Relaxed structures: Lu2Pt8GaSb

In Lu2Pt8GaSb, every Lu atom was replaced by Sc or Er. Each began in the structure of Lu2Pt8GaSb, and the atoms and the lattice relaxed within its symmetry.

Sc2Pt8GaSb (R3m), held on the lattice of Lu2Pt8GaSb, relaxed in PBEsol (VASP):
{"group": "R3m", "cell": {"a": 5.287, "c": 26.186}, "sites": [["Ga", "3a", 0, 0, 0.8547], ["Pt", "3a", 0, 0, 0.1887], ["Pt", "3a", 0, 0, 0.6866], ["Pt", "9b", 0.0012, 0.5006, 0.9376], ["Pt", "9b", 0.1674, 0.3348, 0.771], ["Sb", "3a", 0, 0, 0.392], ["Sc", "3a", 0, 0, 0.5142], ["Sc", "3a", 0, 0, 0.988]]}
